Crystal record: Ag2GaBSeS3 (P1)

This crystal was derived from Ag2GaBS4 (I-4) by replacing 25% of the S by Se in an ordered pattern.

The DFT code relaxed the cell in r2SCAN, with the DFT code's soft PAW datasets, plane waves to 500 eV, Gaussian smearing of 0.02 eV. A copy was also relaxed with the hybrid HSE06 and PBEsol.

Computing times, on virtual CPUs of a shared Intel Xeon server
Method | k-points | One run
r2SCAN | 6×6×6 | 5.3 min on 2 CPUs
PBEsol | 6×6×6 | 3.7 min on 1 CPU
r2SCAN+D3(BJ) | 6×6×6 | 3.7 min on 1 CPU
HSE06 | 3×3×3 | 2.6 min on 1 CPU
One run is the wall time to compute the 8-atom cell from scratch, at fixed geometry with those k-points, plus any analysis of its bands, orbitals and charges, which differs between methods. Semilocal runs correct the energies, forces and stresses of HSE06 for a coarse k-mesh, and a single run's time leaves them out.

The formation energy's elemental references include the S8 molecule. The HSE06 k-mesh is coarse, which can put its gap about 0.05 eV off.

Property | r2SCAN | HSE06 | PBEsol
Band gap (eV) | 1.91 | 2.55 | 1.39
Formation energy (eV/atom) | −0.459 | −0.454 | −0.370
Volume per atom (Å³) | 19.47 | 19.63 | 18.89
Mean static permittivity | 9.9 | n/a | 10.9
Harmonic-mean electron mass (m_e) | 0.199 | 0.201 | n/a

In r2SCAN the gap is indirect; the valence edge is mainly S p, Ag d and Se p; the conduction edge is mainly Ag s and S s.

At 0 K, r2SCAN finds no imaginary vibration at the zone centre.

The crystal is triclinic (P1). Its primitive cell in JSON:
{"lattice_angstrom": [[-2.8279, 2.7794, 4.7747], [2.9508, -2.8269, 4.8694], [2.8196, 2.8181, -4.8007]], "species": ["B", "Se", "S", "S", "S", "Ga", "Ag", "Ag"], "fractional": [[0.7675, 0.2597, 0.5181], [0.4349, 0.9158, 0.0964], [0.088, 0.1723, 0.5334], [0.8417, 0.3712, 0.9221], [0.6502, 0.5357, 0.457], [0.5037, 0.4904, 0.9916], [0.9427, 0.9973, 0.9708], [0.2713, 0.7576, 0.5105]]}

Ga has 3 S at 2.30 to 2.31 and 1 Se at 2.41 Å; Ag has 3 S at 2.49 to 2.64 and 1 Se at 2.66 to 2.70 Å; B has 3 S at 1.93 and 1 Se at 2.10 Å.